Crystal record: InSeO3F (P-1)

This crystal was derived from ScSeO3F (P-1) by replacing Sc by In.

Structure relaxed by PBEsol in the program GPAW. Also run on that structure: the hybrid HSE06 (VASP). Relaxed separately: the machine-learned potential SevenNet-l3i5+D3(BJ).

Computing times, on virtual CPUs of a shared Intel Xeon server
Method | k-points | One run
PBEsol (GPAW) | 6×4×4 | 2.7 min on 6 CPUs
r2SCAN (VASP) | 6×4×4 | not given
MS-B86bl (VASP) | 6×4×4 | not given
HSE06 (VASP) | 4×2×2 | not given
MN15 (VASP) | 4×2×2 | not given
SevenNet-l3i5+D3(BJ) | n/a | under 1 s on 1 CPU
One run is the wall time to compute the 12-atom cell from scratch, at fixed geometry with those k-points, plus any analysis of its bands, orbitals and charges, which differs between methods.

An atom moved by 0.9 Å as the cell relaxed, so its bonds may not be those that it was built with. The cell's proportions changed by 32% as it relaxed. Optical values are for the mean permittivity over polarisations, from direct transitions, broadened by 0.1 eV or more, and lack excitons, local fields and phonons. They have a k-mesh of their own (8×6×6), which can leave them a few per cent off. For HSE06 they come from the transitions of PBEsol, all moved by the difference between the direct gaps, which can jump by a few tenths of an eV where that gap changes its k-point or its bands. The onset of absorption is not the band gap. In tests on known crystals, it was typically 23% too low in PBEsol and 8% too low in r2SCAN, but 9% too high with the hybrid HSE06.

The crystal is triclinic (P-1). Its primitive cell in POSCAR format:
InSeO3F
1.0
4.1512 0.1395 0.5474
-0.3912 6.4064 0.7548
0.3231 0.5411 6.4936
O F In Se
6 2 2 2
Direct
0.7573 0.832 0.0631
0.2427 0.168 0.9369
0.1122 0.5128 0.2179
0.8878 0.4872 0.7821
0.9805 0.1555 0.6067
0.0195 0.8445 0.3933
0.4363 0.7987 0.7076
0.5637 0.2013 0.2924
0.0707 0.1772 0.2554
0.9293 0.8228 0.7446
0.2028 0.3354 0.7092
0.7972 0.6646 0.2908

Band gap (eV): PBEsol gives 3.09, HSE06 gives 4.66
Formation energy (eV/atom): PBEsol gives −1.439, SevenNet-l3i5+D3(BJ) gives −1.462
Volume per atom (Å³): PBEsol gives 14.18, SevenNet-l3i5+D3(BJ) gives 14.55
Onset of strong absorption (10 per μm), in eV: PBEsol gives 4.25, HSE06 gives 5.81

In PBEsol the gap is indirect; the valence edge is mainly O p. MN15 typically makes a semiconductor's gap 1.1 eV too wide. The hybrid MN15 in the program VASP disagrees on the band gap, giving 6.55 eV.

At 0 K, SevenNet-l3i5+D3(BJ) finds no imaginary vibration in a supercell of 24 atoms.